Trigonal SrAgFeF6 from first principles

The starting structure is that of LiSrAlF6 (P-31c), with Al replaced by Fe, and Li replaced by Ag.

Method
VASP relaxed the atoms and the lattice in PBE+U, with PBE PAW potentials (F, Fe_pv, Sr_sv, Ag), a 520 eV cutoff, Gaussian smearing of 0.05 eV, U = 5.3 eV on Fe d and 5×5×2 k-points along the computed cell's own vectors. r2SCAN was run once at that geometry, with no U, from the same starting spins. The spins are collinear and spin–orbit coupling is left out, so no moment has an orbital part. An atom's moment is the part within a sphere round it, so the atoms' moments needn't add up to the cell's. In a test, such moments on V to Ni lay typically 0.2 to 0.4 μB from measured ordered moments. In a test, a search of spin orders like the one below ended with antiparallel spins for three in four known antiferromagnets, and with parallel ones for seven in eight ferromagnets.

Computing times, on virtual CPUs of a shared Intel Xeon server
Method | k-points | Work | Runs | Total CPU time
PBE+U (VASP) | 5×5×2 | 1 cell of 18 atoms, relaxed | 3 | 44 min
r2SCAN (VASP) | 5×5×2 | 1 cell of 18 atoms, fixed geometry | 1 | 75 min
A total includes any relaxation, mostly from another method's geometry, and further runs for band edges, spin states, other properties or references, whose cells and meshes can differ.

The PBE+U formation energy is against the pure elements, each relaxed by the same method but with no U on Fe. It includes the fitted corrections of Wang et al. (2021) that the Materials Project uses: −0.462 eV for each F and −2.256 eV for each Fe. In a test on known compounds, such values lay typically 0.05 eV per atom from measured enthalpies, and over 0.18 in one case of ten. It doesn't show whether the crystal is stable against other compounds.

Structure
The crystal is trigonal (P-31c). Its 18-atom cell in extended XYZ format, in Å:
18
Lattice="5.814 0 0 -2.907 5.0351 0 0 0 10.0603" pbc="T T T"
F 2.021 0.332 1.385
F 1.609 3.451 6.416
F -0.886 4.703 6.416
F -0.723 1.916 6.416
F 3.63 3.119 3.645
F 4.516 1.584 1.385
F 2.184 3.119 1.385
F 3.793 0.332 3.645
F -1.609 3.451 8.675
F 1.298 1.584 3.645
F 0.886 4.703 8.675
F 0.723 1.916 8.675
Fe 2.907 1.678 2.515
Fe 0 3.357 7.545
Sr 0 0 0
Sr 0 0 5.03
Ag 0 3.357 2.515
Ag 2.907 1.678 7.545

Spin moments in μB, in the same order of atoms:
PBE+U: 0.08 0.08 0.08 0.08 0.08 0.08 0.08 0.08 0.08 0.08 0.08 0.08 4.43 4.43 0.01 0.01 0.01 0.01
r2SCAN: 0.10 0.10 0.10 0.10 0.10 0.10 0.10 0.10 0.10 0.10 0.10 0.10 4.29 4.29 0.01 0.01 0.01 0.01

Results
Net spin moment of the 18-atom cell: PBE+U gives 10.00 μB, r2SCAN gives 10.00 μB
Formation energy: PBE+U gives −2.872 eV/atom
Volume: PBE+U gives 16.36 Å³ per atom

In PBE+U the state given has parallel spins, and a gap at the computed k-points. Its spins started with sizes of 5 μB on Fe. The crystal was first relaxed from a start with parallel spins, and one other pattern of signs was then tried at that geometry. The first state is the one given. The other had antiparallel spins that cancel, and lay within 1 meV per atom of Fe of it, above or below. So small a difference leaves the true order open. The relaxation kept the symmetry of the atoms and their starting spins. Any distortions of under 0.02 Å were then averaged out.